Crystal record: La2YAg3O6 (C2/m)

La2YAg3O6 was built from La2YCu3O6 (C2/m; itself made from LaCuO2 by substitution) by replacing Cu by Ag.

Method
The geometry is from PBEsol (VASP, 520 eV cutoff) under symmetry constraints. Single-point runs followed with mBJ (VASP). Values from the machine-learned potential SevenNet-l3i5 follow a separate relaxation.

Computing times, on virtual CPUs of a shared Intel Xeon server
Method | k-points | One run
PBEsol (VASP) | 7×4×7 | 3 min on 8 CPUs
mBJ (VASP) | 7×4×7 | 7.5 min on 8 CPUs
SevenNet-l3i5 | n/a | under 1 s on 1 CPU
One run is the wall time to compute the 12-atom cell from scratch, at fixed geometry with those k-points, plus any analysis of its bands, orbitals and charges, which differs between methods.

Structure
The crystal is monoclinic (C2/m). Its primitive cell in POSCAR format:
La2YAg3O6
1.0
-3.6872 0 0
0 -1.4436 7.2692
1.8436 8.1108 -0.3491
O Ag Y La
6 3 1 2
Direct
0.932 0.1971 0.864
0.4142 0.4951 0.8285
0.2608 0.8508 0.5217
0.7392 0.1492 0.4783
0.5858 0.5049 0.1715
0.068 0.8029 0.136
0 0 0
0.3395 0.6772 0.6791
0.6605 0.3228 0.3209
0 0.5 0
0.6648 0.8254 0.3296
0.3352 0.1746 0.6704

La has 6 O at 2.39 to 2.42 Å; Y has 6 O at 2.25 to 2.31 Å.

Properties
Property | Method and value
Band gap (eV) | PBEsol gives 2.88, mBJ gives 3.48
Formation energy (eV/atom) | PBEsol gives −2.266, SevenNet-l3i5 gives −2.229
Volume per atom (Å³) | PBEsol gives 17.96, SevenNet-l3i5 gives 18.88
Bulk modulus (GPa) | SevenNet-l3i5 gives 98
Harmonic-mean electron mass (m_e) | PBEsol gives 0.703

In PBEsol the gap is indirect; the valence edge is mainly Ag d and O p.

Stability
At 0 K, SevenNet-l3i5 finds no imaginary vibration in a supercell of 24 atoms.